Computed properties of Zr3TiO (Pm-3m)

Zr3TiO was modelled from Zr3TiN (Pm-3m) by replacing N by O.

How was it computed?
r2SCAN: meta-GGA DFT (our DFT code), gave the structure
HSE06: hybrid DFT (our DFT code), relaxed for itself

Computing times, on virtual CPUs of a shared AMD EPYC server
Method | k-points | One run
r2SCAN (our DFT code) | 9×9×9 | 24 s on 1 CPU
r2SCAN (VASP) | 9×9×9 | not given
r2SCAN+D3(BJ) (our DFT code) | 9×9×9 | 13 s on 1 CPU
HSE06 (our DFT code) | 7×7×7 | 38 s on 2 CPUs
HSEsol+SOC (our DFT code) | 7×7×7 | 79 s on 8 CPUs
PBEsol+DMFT (w2dynamics) | 14×14×14 | not given
One run is the wall time to compute the 5-atom cell from scratch, at fixed geometry with those k-points, plus any analysis of its bands, orbitals and charges, which differs between methods. DMFT's k-points and times are for primitive cells, which can have fewer atoms, and one run covers its bands and all the iterations of its loop.

The plasma energy is the unscreened one, from the bands' slopes on the Fermi surface, which was sampled on a fine grid of its own, and not on the k-mesh. It is not the plasmon's energy, which is shifted by transitions between bands. Among metals that have been measured, Drude fits to optical data mostly come within 10% of such values for simple and noble metals. They are up to about 40% lower for transition metals and their compounds, and lower still for strongly correlated ones. The product ρλ of resistivity and mean free path follows from the Fermi surface alone, which was sampled on a fine grid of its own, and not on the k-mesh. It assumes one mean free path λ for all electrons, and gives neither ρ nor λ by itself. The smaller it is, the less resistivity a thin film's or wire's surfaces add. As a guide to real films it is rough: among metals that have been measured, fits to resistivity against thickness match it for some, and are larger for most, at times tenfold. HSE06 tends to make a metal's bands too wide and its moments too large, so a GGA is often nearer to measurement.

What does the calculation predict?
Property | Method and value
Formation energy (eV/atom) | r2SCAN gives −1.171, HSE06 gives −1.107
Volume per atom (Å³) | r2SCAN gives 17.94, HSE06 gives 17.80
Drude plasma energy (mean over directions), in eV | r2SCAN gives 4.31
Resistivity times mean free path, ρλ (mean over directions), in 10⁻¹⁶ Ω m² | r2SCAN gives 10.8

It has no band gap in r2SCAN, and the states at the Fermi level are mainly Zr d and Ti d. It has none in HSE06 or HSEsol+SOC either. Dynamical mean-field theory (PBEsol+DMFT in w2dynamics; U = 4.6 eV and J = 0.57 eV on Ti d; a static U of 8 eV on O p) describes the paramagnet at 600 K. Such results depend on U and J, and some true Mott insulators stay metals. The paramagnet is a Fermi liquid. It has a mass enhancement of 1.1 and no large unscreened d moment.

What is known of its stability?
At 0 K, PBEsol in our DFT code finds an imaginary vibration in a supercell of 1080 atoms, which may only come from too few k-points, though local-orbital WC in the program SIESTA finds no imaginary vibration at the zone centre.

Where are the atoms?
The crystal is cubic (Pm-3m). Its primitive cell in JSON:
{"lattice_angstrom": [[4.4765, 0.0, 0.0], [0.0, 4.4765, 0.0], [0.0, 0.0, 4.4765]], "species": ["O", "Ti", "Zr", "Zr", "Zr"], "fractional": [[0.5, 0.5, 0.5], [0.0, 0.0, 0.0], [0.0, 0.5, 0.5], [0.5, 0.0, 0.5], [0.5, 0.5, 0.0]]}